Monoclinic TiVPtSe6 from first principles

The starting structure is that of PtSe2 (P-3m1), with 1/3 of the Pt replaced by V and 1/3 of the Pt replaced by Ti in one ordered arrangement.

Method
Structure relaxed by r2SCAN+D3(BJ) in the program VASP. Relaxed separately: rev-vdW-DF2 (VASP).

Computing times, on virtual CPUs of a shared Intel Xeon server
Method | k-points | One run
r2SCAN+D3(BJ) (VASP) | 10×10×4 | not given
r2SCAN+D3(BJ) (GPAW) | 10×10×4 | 28 min on 8 CPUs
rev-vdW-DF2 (VASP) | 10×10×4 | not given
MS-B86bl (VASP) | 10×10×4 | not given
HSE06+D3(BJ) (VASP) | 6×6×3 | not given
PBEsol+DMFT (w2dynamics) | 10×10×4 | not given
One run is the wall time to compute the 9-atom cell from scratch, at fixed geometry with those k-points, plus any analysis of its bands, orbitals and charges, which differs between methods. DMFT's k-points and times are for primitive cells, which can have fewer atoms, and one run covers its bands and all the iterations of its loop.

r2SCAN+D3(BJ) tends to overstate a metal's moments. The density of states is a broadened average over interpolated bands, and can be 20% or more from the value at the Fermi level itself. The spins were started parallel, and another order may lie lower.

Structure
The crystal is monoclinic (Cm). Its primitive cell in extended XYZ format, in Å:
9
Lattice="6.7517 -1.7749 -0.1953 6.7517 1.7749 -0.1953 -2.2503 0 8.0997" pbc="T T T"
Ti 8.303 0 2.515
V 0.045 0 0.165
Se 2.344 0 1.002
Se 9.059 0 6.576
Se 5.17 0 6.358
Se 0.608 0 4.234
Se 10.618 0 3.408
Se 5.89 0 1.423
Pt 2.975 0 5.156

Properties
Property | Method and value
Formation energy (eV/atom) | r2SCAN+D3(BJ) gives −0.823, rev-vdW-DF2 gives −0.701
Spin moment per atom (μB) | r2SCAN+D3(BJ) gives 0.12, rev-vdW-DF2 gives 0.11
Volume per atom (Å³) | r2SCAN+D3(BJ) gives 21.40, rev-vdW-DF2 gives 21.23
Density of states at E_F (states/eV per atom) | r2SCAN+D3(BJ) gives 0.24, rev-vdW-DF2 gives 0.37

It has no band gap in r2SCAN+D3(BJ), and the states at the Fermi level are mainly V d and Se p. Dynamical mean-field theory (PBEsol+DMFT in w2dynamics; U = 3.7 eV and J = 0.57 eV on Ti d; U = 4.9 eV and J = 0.64 eV on V d; a static U of 3 eV on Se p) describes the paramagnet at 600 K. Such results depend on U and J, and some true Mott insulators stay metals. The paramagnet is a metal whose quasiparticles are damped, so its mass enhancement is rough. It has a mass enhancement of 2.2 and unscreened d moments of up to 1.3 μB.